Crystal record: Pb2Hg3Zn3S8 (P3m1)

Pb2Hg3Zn3S8 was built from Cd2Hg3Zn3S8 (P3m1; itself made from ZnS by substitution) by replacing Cd by Pb.

Method
The geometry is from PBE (VASP, 450 eV cutoff) under symmetry constraints. Single-point runs followed with the hybrid HSE06@PBE (GPAW). Values from the machine-learned potential PET-OMAD-S follow a separate relaxation.

Computing times, on virtual CPUs of a shared server
Method | k-points | One run
PBE (VASP) | 7×7×1 | not given
HSE06@PBE (GPAW) | 4×4×1 | 4.1 min on 6 CPUs
PET-OMAD-S | n/a | under 1 s on 1 CPU
One run is the wall time to compute the 16-atom cell from scratch, at fixed geometry with those k-points, plus any analysis of its bands, orbitals and charges, which differs between methods.

A machine-learned potential finds that this structure, once disturbed, distorts and gains at least 36 meV per atom. Spin-orbit coupling is left out of the properties listed below, though the crystal holds Hg and Pb. The formation energy's elemental references include the S8 molecule.

Properties
Property | PBE | HSE06@PBE | PET-OMAD-S
Band gap (eV) | 0.15 | 0.91 | n/a
Formation energy (eV/atom) | −0.378 | n/a | −0.407
Volume per atom (Å³) | 26.11 | n/a | 24.60

The PBE gap is so narrow that the bands may be crossed or inverted.

Stability
At 0 K, PET-OMAD-S finds it unstable, with imaginary vibration at the zone centre (down to 25i cm⁻¹).

Structure
The crystal is trigonal, P3m1 (No. 156), with a = 4.083 Å, c = 28.940 Å. Its sites are S 1b (1/3, 2/3, 0.1080), 1c (2/3, 1/3, 0.2126), 1b (1/3, 2/3, 0.3366), 1c (2/3, 1/3, 0.4408), 1b (1/3, 2/3, 0.5983), 1c (2/3, 1/3, 0.7033), 1b (1/3, 2/3, 0.8596), 1c (2/3, 1/3, 0.9838); Zn 1c (2/3, 1/3, 0.1293), 1c (2/3, 1/3, 0.3576), 1c (2/3, 1/3, 0.6206); Pb 1b (1/3, 2/3, 0.4909), 1b (1/3, 2/3, 0.7534); Hg 1b (1/3, 2/3, 0.0167), 1b (1/3, 2/3, 0.2452), 1c (2/3, 1/3, 0.8932).